Monoclinic Be3Cu from first principles

The starting structure is that of Be (P6_3/mmc), with 1/4 of the Be replaced by Cu in one ordered arrangement.

The geometry is from LDA (GPAW, 550 eV cutoff) under symmetry constraints. Values from the machine-learned potential PET-OMAD-S follow a separate relaxation.

Computing times, on virtual CPUs of a shared server
Method | k-points | One run
LDA (GPAW) | 16×16×6 | 97 s on 8 CPUs
PET-OMAD-S | n/a | under 1 s on 1 CPU
One run is the wall time to compute the 8-atom cell from scratch, at fixed geometry with those k-points, plus any analysis of its bands, orbitals and charges, which differs between methods.

The density of states is a broadened average over interpolated bands, and can be 20% or more from the value at the Fermi level itself.

Property | Method and value
Formation energy (eV/atom) | LDA gives −0.069, PET-OMAD-S gives −0.068
Volume per atom (Å³) | LDA gives 8.41, PET-OMAD-S gives 8.64
Bulk modulus (GPa) | PET-OMAD-S gives 129
Density of states at E_F (states/eV per atom) | LDA gives 0.16

It has no band gap in LDA, and the states at the Fermi level are mainly Cu d and Be p.

At 0 K, PET-OMAD-S finds no imaginary vibration in a supercell of 32 atoms.

The crystal is monoclinic (C2/m). Its primitive cell in POSCAR format:
Be3Cu
1.0
3.9231 -1.3313 0.1829
3.9231 1.3313 0.1829
-3.3247 0 6.2861
Be Cu
6 2
Direct
0.8739 0.8739 0.0652
0.3852 0.3852 0.3171
0.1246 0.1246 0.4454
0.8754 0.8754 0.5546
0.6148 0.6148 0.6829
0.1261 0.1261 0.9348
0.6324 0.6324 0.1959
0.3676 0.3676 0.8041